Crystal record: Rh2CuAl3 (P-3m1)

This crystal was built from Pd2CuAl3 (P-3m1) by replacing Pd by Rh.

How was it computed?
r2SCAN: meta-GGA DFT (our DFT code), gave the structure
HSE06: hybrid DFT (our DFT code), relaxed for itself

Computing times, on virtual CPUs of a shared AMD EPYC server
Method | k-points | One run
r2SCAN (our DFT code) | 10×10×7 | 28 s on 1 CPU
rSCAN (VASP) | 10×10×7 | not given
HSE06 (our DFT code) | 8×8×6 | 38 s on 4 CPUs
One run is the wall time to compute the 6-atom cell from scratch, at fixed geometry with those k-points, plus any analysis of its bands, orbitals and charges, which differs between methods.

The plasma energy is the unscreened one, from the bands' slopes on the Fermi surface, which was sampled on a fine grid of its own, and not on the k-mesh. It is not the plasmon's energy, which is shifted by transitions between bands. Among metals that have been measured, Drude fits to optical data mostly come within 10% of such values for simple and noble metals. They are up to about 40% lower for transition metals and their compounds, and lower still for strongly correlated ones. The mean over directions is a root mean square. The product ρλ of resistivity and mean free path follows from the Fermi surface alone, which was sampled on a fine grid of its own, and not on the k-mesh. It assumes one mean free path λ for all electrons, and gives neither ρ nor λ by itself. The smaller it is, the less resistivity a thin film's or wire's surfaces add. As a guide to real films it is rough: among metals that have been measured, fits to resistivity against thickness match it for some, and are larger for most, at times tenfold. The mean over directions is a harmonic one. HSE06 tends to make a metal's bands too wide and its moments too large, so a GGA is often nearer to measurement.

Where are the atoms?
{"space_group": "P-3m1 (No. 164)", "abc_angstrom": [4.203, 4.203, 5.175], "angles": [90, 90, 120], "sites": [["Al", "1b", 0, 0, 0.5], ["Al", "2d", 0.6667, 0.3333, 0.1651], ["Cu", "1a", 0, 0, 0], ["Rh", "2d", 0.3333, 0.6667, 0.3326]]}

What does the calculation predict?
Formation energy (eV/atom): r2SCAN gives −0.825, HSE06 gives −0.930
Volume per atom (Å³): r2SCAN gives 13.20, HSE06 gives 13.19
Drude plasma energy (mean over directions), in eV: r2SCAN gives 6.38
Resistivity times mean free path, ρλ (mean over directions), in 10⁻¹⁶ Ω m²: r2SCAN gives 8.8

It has no band gap in r2SCAN. It has none in HSE06 either.

What is known of its stability?
At 0 K, the machine-learned potential PET-OMat-S finds almost no stiffness against one strain.